Hexagonal Sr4Li4AsPBi2 from first principles

This crystal was modelled from Sr2Ag2PBi (P3m1) by making a 1 + 1 superlattice of P and As (0001) planes, then replacing Ag by Li.

r2SCAN: meta-GGA DFT (VASP), gave the structure
HSE06: hybrid DFT (VASP), at the r2SCAN geometry
PBEsol: plane-wave DFT (GPAW), relaxed for itself

Computing times, on virtual CPUs of a shared AMD EPYC server
Method | k-points | One run
r2SCAN (VASP) | 7×7×2 | not given
r2SCAN (GPAW) | 7×7×2 | 5.1 min on 8 CPUs
PBEsol (GPAW) | 7×7×2 | 4.4 min on 2 CPUs
TASK (GPAW) | 7×7×2 | 7 min on 4 CPUs
M05-2X (VASP) | 4×4×1 | not given
HSE06 (VASP) | 4×4×1 | not given
One run is the wall time to compute the 12-atom cell from scratch, at fixed geometry with those k-points, plus any analysis of its bands, orbitals and charges, which differs between methods.

Spin-orbit coupling is left out of the properties listed below, though the crystal holds Bi. The formation energy's elemental references include orthorhombic P.

The crystal is hexagonal (P-6m2). Its primitive cell in POSCAR format:
Sr4Li4AsPBi2
1.0
4.6556 0 0
-2.3278 4.0319 0
0 0 16.7636
As P Sr Li Bi
1 1 4 4 2
Direct
0.3333 0.6667 0.1172
0.3333 0.6667 0.6172
0 0 0.9974
0 0 0.5005
0 0 0.237
0 0 0.7339
0.6667 0.3333 0.1172
0.6667 0.3333 0.6172
0.3333 0.6667 0.3684
0.3333 0.6667 0.866
0.6667 0.3333 0.3687
0.6667 0.3333 0.8657

Band gap (eV): r2SCAN gives 1.24, HSE06 gives 1.43, PBEsol gives 0.80
Formation energy (eV/atom): r2SCAN gives −1.060, PBEsol gives −0.899
Volume per atom (Å³): r2SCAN gives 26.22, PBEsol gives 25.58
Harmonic-mean electron mass (m_e): r2SCAN gives 0.408, PBEsol gives 0.376

In r2SCAN the gap is indirect; the valence edge is mainly Bi p; the conduction edge is mainly Sr d. M05-2X typically makes a semiconductor's gap 2.1 eV too wide. The hybrid M05-2X in the program VASP disagrees on the band gap, giving 3.76 eV. TASK in the program GPAW disagrees on the band gap, giving 1.99 eV.

At 0 K, the machine-learned potential PET-MAD-S 1.6 finds no imaginary vibration in a supercell of 48 atoms.